Relaxed structures: Hf2Zr2Se3S5

Biaxial strain was applied to a sheet of Hf2Zr2Se3S5 in its plane. Positive strain is tensile. Only the atoms relaxed in the strained cells.

A sheet of Hf2Zr2Se3S5, -1.5% biaxial strain in its plane, relaxed in PBE (GPAW):
12
Lattice="6.3242 3.6541 0 -6.3242 3.6541 0 0 0 16.0784" pbc="T T F"
Se -1.036 5.481 6.374
S -1.031 1.827 6.575
S -4.235 3.652 6.58
S 2.089 3.656 6.58
Hf -0.007 0.011 8.018
Zr -3.155 1.827 8.009
Hf -0.007 3.643 8.018
Zr -3.161 5.481 8.033
S 4.227 3.648 9.468
S -2.097 3.66 9.468
Se 1.044 1.827 9.679
Se 1.044 5.481 9.669

A sheet of Hf2Zr2Se3S5, +1.5% biaxial strain in its plane, relaxed in PBE (GPAW):
12
Lattice="6.5168 3.7654 0 -6.5168 3.7654 0 0 0 16.0784" pbc="T T F"
Se -1.064 5.648 6.422
S -1.059 1.883 6.624
S -4.367 3.764 6.634
S 2.15 3.767 6.634
Hf -0.008 0.014 8.019
Zr -3.25 1.883 8.005
Hf -0.008 3.751 8.019
Zr -3.255 5.648 8.032
S -2.16 3.772 9.414
S 4.357 3.758 9.414
Se 1.076 1.883 9.633
Se 1.074 5.648 9.619

A sheet of Hf2Zr2Se3S5, +3% biaxial strain in its plane, relaxed in PBE (GPAW):
12
Lattice="6.6131 3.8211 0 -6.6131 3.8211 0 0 0 16.0784" pbc="T T F"
Se -1.078 5.732 6.447
S -1.074 1.911 6.651
S -4.433 3.819 6.662
S 2.18 3.823 6.662
Hf -0.009 0.015 8.019
Zr -3.297 1.911 8.003
Hf -0.009 3.806 8.019
Zr -3.304 5.732 8.032
S -2.191 3.829 9.386
S 4.422 3.813 9.386
Se 1.092 1.911 9.609
Se 1.088 5.732 9.594
